Crystal record: Co4PdPt (Cm)

Co4PdPt was modelled from Co4PdNi (Cm; itself made from Co by substitution) by replacing Ni by Pt.

We optimised the atoms and lattice with plane-wave PBEsol, keeping the symmetry. We then ran the hybrid HSE06 and r2SCAN on the result. For comparison we relaxed it with the machine-learned potential MACE-MPA-0.

Computing times, on virtual CPUs of a shared Intel Xeon server
Method | k-points | One run
PBEsol | 14×14×14 | 3 min on 8 CPUs
r2SCAN | 14×14×14 | 1.7 min on 12 CPUs
HSE06 | 11×11×11 | 8 min on 16 CPUs
MACE-MPA-0 | n/a | under 1 s on 1 CPU
PBEsol+DMFT (w2dynamics) | 14×14×14 | not given
One run is the wall time to compute the 6-atom cell from scratch, at fixed geometry with those k-points, plus any analysis of its bands, orbitals and charges, which differs between methods. DMFT's k-points and times are for primitive cells, which can have fewer atoms, and one run covers its bands and all the iterations of its loop.

HSE06 tends to make a metal's bands too wide and its moments too large, so a GGA is often nearer to measurement. The density of states is a broadened average over interpolated bands, and can be 20% or more from the value at the Fermi level itself. The spins were started parallel, and another order may lie lower.

Spin moment per atom (μB): PBEsol gives 1.27, HSE06 gives 1.41, r2SCAN gives 1.38
Volume per atom (Å³): PBEsol gives 12.11, MACE-MPA-0 gives 12.76
Bulk modulus (GPa): MACE-MPA-0 gives 197
Density of states at E_F (states/eV per atom): PBEsol gives 1.00, HSE06 gives 0.28, r2SCAN gives 0.80

It has no band gap in PBEsol, and the states at the Fermi level are mainly Co d. It has none in HSE06 either. Dynamical mean-field theory (PBEsol+DMFT in w2dynamics; U = 7.3 eV and J = 0.88 eV on Co d; U = 5.1 eV and J = 0.7 eV on Pd d) describes the paramagnet at 600 K. Such results depend on U and J. The paramagnet is a metal whose quasiparticles are damped, so its mass enhancement is rough. It has a mass enhancement of 3.2 and unscreened d moments of up to 1.3 μB.

At 0 K, MACE-MPA-0 finds no imaginary vibration in a supercell of 48 atoms.

The crystal is monoclinic (Cm). Its primitive cell in JSON:
{"lattice_angstrom": [[0.0, -2.6068, 0.0], [-4.2384, 1.3034, -0.0367], [-1.2121, 1.3034, -6.5846]], "species": ["Co", "Co", "Co", "Co", "Pt", "Pd"], "fractional": [[0.6656, 0.9991, 0.3321], [0.0004, 0.5147, 0.486], [0.6659, 0.4984, 0.8334], [0.3354, 0.4872, 0.1836], [0.0024, 0.9946, 0.0102], [0.3303, 0.006, 0.6547]]}